Tetragonal CaMg2Au3 from first principles

The starting structure is a calculated one from the Alexandria database (agm003438456).

Method
Our DFT code relaxed the cell in r2SCAN, with our DFT code's soft PAW datasets, plane waves to 500 eV, Gaussian smearing of 0.1 eV. That geometry also served for RPA@r2SCAN (VASP). A copy was also relaxed with the hybrid HSE06 (our DFT code) and the machine-learned potential PET-OMat-S.

Computing times, on virtual CPUs of a shared AMD EPYC server
Method | k-points | One run
r2SCAN (our DFT code) | 12×12×4 | 49 s on 1 CPU
r2SCAN (VASP) | 12×12×4 | not given
rMS-RPBEl (VASP) | 12×12×4 | not given
r2SCAN+SOC (our DFT code) | 12×12×4 | 81 s on 2 CPUs
HSE12 (our DFT code) | 10×10×3 | 50 s on 4 CPUs
HSE06 (our DFT code) | 10×10×3 | 53 s on 4 CPUs
RPA@r2SCAN (VASP) | n/a | not given
PET-OMat-S | n/a | under 1 s on 1 CPU
One run is the wall time to compute the 6-atom cell from scratch, at fixed geometry with those k-points, plus any analysis of its bands, orbitals and charges, which differs between methods. The RPA's time for a cell covers about twenty starts of its program, on the primitive cell and several k-meshes, which count as one run.

The RPA's numerical error is about 5 meV per atom in a crystal with a clear gap and 15 in one without, or at times three times that, so it doesn't resolve smaller differences. HSE06 tends to make a metal's bands too wide and its moments too large, so a GGA is often nearer to measurement. The density of states is a broadened average over interpolated bands, and can be 20% or more from the value at the Fermi level itself.

Properties
Formation energy (eV/atom): r2SCAN gives −0.670, HSE06 gives −0.620, RPA@r2SCAN gives −0.604, PET-OMat-S gives −0.664
Volume per atom (Å³): r2SCAN gives 19.46, HSE06 gives 19.74, PET-OMat-S gives 19.96
Bulk modulus (GPa): HSE06 gives 71, PET-OMat-S gives 65
Density of states at E_F (states/eV per atom): r2SCAN gives 0.34, HSE06 gives 0.29
Highest phonon at Γ (cm⁻¹): r2SCAN gives 245, PET-OMat-S gives 236

It has no band gap in r2SCAN. It has none in HSE12 or HSE06 either.

Stability
At 0 K, r2SCAN finds no imaginary vibration at the zone centre.

Structure
data_CaMg2Au3
_symmetry_space_group_name_H-M 'P4/mmm'
_symmetry_Int_Tables_number 123
_cell_length_a 3.381
_cell_length_b 3.381
_cell_length_c 10.217
_cell_angle_alpha 90
_cell_angle_beta 90
_cell_angle_gamma 90
loop_
_atom_site_label
_atom_site_fract_x
_atom_site_fract_y
_atom_site_fract_z
Mg1 0 0 0.3455
Ca1 0 0 0
Au1 0.5 0.5 0.5
Au2 0.5 0.5 0.1991